Pb7Se5Te2 (R-3m)

The starting structure is that of PbSe (Fm-3m), with 2/7 of the Se replaced by Te in one ordered arrangement.

How was it computed?
The geometry is from r2SCAN (our DFT code, 500 eV cutoff) under symmetry constraints. Single-point runs followed with the hybrid HSE06 (our DFT code). Values from PBEsol (our DFT code) follow a separate relaxation.

Computing times, on virtual CPUs of a shared AMD EPYC server
Method | k-points | One run
r2SCAN (our DFT code) | 8×8×8 | 2.8 min on 2 CPUs
PBEsol (our DFT code) | 8×8×8 | 2.6 min on 2 CPUs
TASK (VASP) | 8×8×8 | not given
r2SCAN+rVV10 (our DFT code) | 8×8×8 | 55 s on 4 CPUs
HSE06 (our DFT code) | 4×4×4 | 47 s on 8 CPUs
r2SCAN0+SOC (our DFT code) | 4×4×4 | 5.2 min on 16 CPUs
One run is the wall time to compute the 14-atom cell from scratch, at fixed geometry with those k-points, plus any analysis of its bands, orbitals and charges, which differs between methods. Semilocal runs correct the energies, forces and stresses of r2SCAN0+SOC (our DFT code) for a coarse k-mesh, and a single run's time leaves them out.

Spin-orbit coupling is left out of the properties listed below, though the crystal holds Pb and Te.

Where are the atoms?
The crystal is trigonal (R-3m). Its primitive cell in extended XYZ format, in Å:
14
Lattice="4.4407 0 0 -2.2203 -3.8457 0 0 2.5638 -25.3619" pbc="T T T"
Se 2.22 -1.282 -9.177
Se 2.22 1.282 -12.681
Se 0 0 -16.185
Se 2.22 -1.282 -19.685
Se 0 0 -5.677
Te 2.22 1.282 -23.394
Te 0 -2.564 -1.968
Pb 0 -2.564 -7.43
Pb 0 0 -10.93
Pb 2.22 -1.282 -14.432
Pb 2.22 1.282 -17.931
Pb 0 0 -21.418
Pb 0 0 0
Pb 2.22 -1.282 -3.943

What does the calculation predict?
Property | r2SCAN | HSE06 | PBEsol
Band gap (eV) | 0.67 | 0.80 | 0.29
Formation energy (eV/atom) | −0.626 | n/a | −0.487
Volume per atom (Å³) | 30.94 | n/a | 29.76
Harmonic-mean electron mass (m_e) | 0.198 | n/a | n/a
Harmonic-mean hole mass (m_e) | 0.16 | n/a | n/a

In r2SCAN the gap is direct; the valence edge is mainly Te p, Se p and Pb s. TASK in the program VASP disagrees on the band gap, giving 1.29 eV.

What is known of its stability?
The polar vibrations of monochalcogenides of Ge, Sn or Pb are sensitive to the pseudopotential, the basis and, with a narrow gap or none, the k-mesh. Under one functional, two programs can differ on them by tens of cm⁻¹, and even on whether the cell is stable, so a difference between methods needn't come from the functional. At 0 K, r2SCAN finds no imaginary vibration at the zone centre.